Relaxed structures: Sn2ZrPtS4Se4

A uniaxial stress strained a sheet of Sn2ZrPtS4Se4 in its plane, at right angles to a shortest lattice vector. Positive strain is tensile. The atoms and the rest of the lattice relaxed, so that the only stress is the imposed one.

A sheet of Sn2ZrPtS4Se4, +0.75% uniaxial strain in its plane, at right angles to a shortest lattice vector, relaxed in r2SCAN:
12
Lattice="6.5075 -3.6889 0 0 7.3777 0 0 0 16.17" pbc="T T F"
Se 2.137 0 6.443
Se 2.032 3.689 6.585
S 5.46 -1.72 6.726
S 5.46 1.72 6.726
Sn 3.254 -1.844 8.085
Zr 0 0 8.085
Sn 3.254 1.844 8.085
Pt 0 3.689 8.085
S 1.047 1.968 9.444
S 1.047 5.409 9.444
Se 4.476 0 9.586
Se 4.37 3.689 9.727

A sheet of Sn2ZrPtS4Se4, +0.75% uniaxial strain in its plane, at right angles to a shortest lattice vector, relaxed in PBEsol:
12
Lattice="6.472 -3.6373 0 0 7.2746 0 0 0 16.17" pbc="T T F"
Se 2.091 0 6.425
Se 2 3.637 6.579
S 5.429 -1.69 6.718
S 5.429 1.69 6.718
Sn 3.236 -1.819 8.085
Zr 0 0 8.085
Sn 3.236 1.819 8.085
Pt 0 3.637 8.085
S 1.043 1.947 9.452
S 1.043 5.327 9.452
Se 4.472 0 9.591
Se 4.381 3.637 9.745

A sheet of Sn2ZrPtS4Se4, +1.5% uniaxial strain in its plane, at right angles to a shortest lattice vector, relaxed in r2SCAN:
12
Lattice="6.556 -3.6815 0 0 7.363 0 0 0 16.17" pbc="T T F"
Se 2.153 0 6.449
Se 2.04 3.681 6.59
S 5.498 -1.719 6.729
S 5.498 1.719 6.729
Sn 3.278 -1.841 8.085
Zr 0 0 8.085
Sn 3.278 1.841 8.085
Pt 0 3.681 8.085
S 1.058 1.963 9.441
S 1.058 5.4 9.441
Se 4.516 0 9.58
Se 4.403 3.681 9.721

A sheet of Sn2ZrPtS4Se4, +1.5% uniaxial strain in its plane, at right angles to a shortest lattice vector, relaxed in PBEsol:
12
Lattice="6.5202 -3.6289 0 0 7.2577 0 0 0 16.17" pbc="T T F"
Se 2.105 0 6.431
Se 2.008 3.629 6.585
S 5.466 -1.687 6.721
S 5.466 1.687 6.721
Sn 3.26 -1.814 8.085
Zr 0 0 8.085
Sn 3.26 1.814 8.085
Pt 0 3.629 8.085
S 1.055 1.942 9.449
S 1.055 5.316 9.449
Se 4.512 0 9.585
Se 4.415 3.629 9.74

A sheet of Sn2ZrPtS4Se4, +3% uniaxial strain in its plane, at right angles to a shortest lattice vector, relaxed in r2SCAN:
12
Lattice="6.6528 -3.6683 0 0 7.3366 0 0 0 16.17" pbc="T T F"
Se 2.186 0 6.46
Se 2.057 3.668 6.601
S 5.576 -1.716 6.734
S 5.576 1.716 6.734
Sn 3.326 -1.834 8.085
Zr 0 0 8.085
Sn 3.326 1.834 8.085
Pt 0 3.668 8.085
S 1.077 1.953 9.436
S 1.077 5.384 9.436
Se 4.596 0 9.569
Se 4.467 3.668 9.71

A sheet of Sn2ZrPtS4Se4, +3% uniaxial strain in its plane, at right angles to a shortest lattice vector, relaxed in PBEsol:
12
Lattice="6.6165 -3.6137 0 0 7.2273 0 0 0 16.17" pbc="T T F"
Se 2.135 0 6.441
Se 2.023 3.614 6.596
S 5.541 -1.683 6.726
S 5.541 1.683 6.726
Sn 3.308 -1.807 8.085
Zr 0 0 8.085
Sn 3.308 1.807 8.085
Pt 0 3.614 8.085
S 1.075 1.93 9.444
S 1.075 5.297 9.444
Se 4.593 0 9.574
Se 4.482 3.614 9.729

A sheet of Sn2ZrPtS4Se4, +3% uniaxial strain in its plane, at right angles to a shortest lattice vector, other dimensions held, relaxed in r2SCAN:
12
Lattice="6.6528 -3.6962 0 0 7.3925 0 0 0 16.17" pbc="T T F"
Se 2.191 0 6.466
Se 2.06 3.696 6.605
S 5.581 -1.728 6.742
S 5.581 1.728 6.742
Sn 3.326 -1.848 8.085
Zr 0 0 8.085
Sn 3.326 1.848 8.085
Pt 0 3.696 8.085
S 1.071 1.968 9.428
S 1.071 5.424 9.428
Se 4.593 0 9.565
Se 4.462 3.696 9.704

A sheet of Sn2ZrPtS4Se4, +3% uniaxial strain in its plane, at right angles to a shortest lattice vector, other dimensions held, relaxed in PBEsol:
12
Lattice="6.6165 -3.6464 0 0 7.2928 0 0 0 16.17" pbc="T T F"
Se 2.142 0 6.449
Se 2.028 3.646 6.602
S 5.549 -1.698 6.736
S 5.549 1.697 6.736
Sn 3.308 -1.823 8.085
Zr 0 0 8.085
Sn 3.308 1.823 8.085
Pt 0 3.646 8.085
S 1.068 1.949 9.434
S 1.068 5.344 9.434
Se 4.589 0 9.568
Se 4.475 3.646 9.721
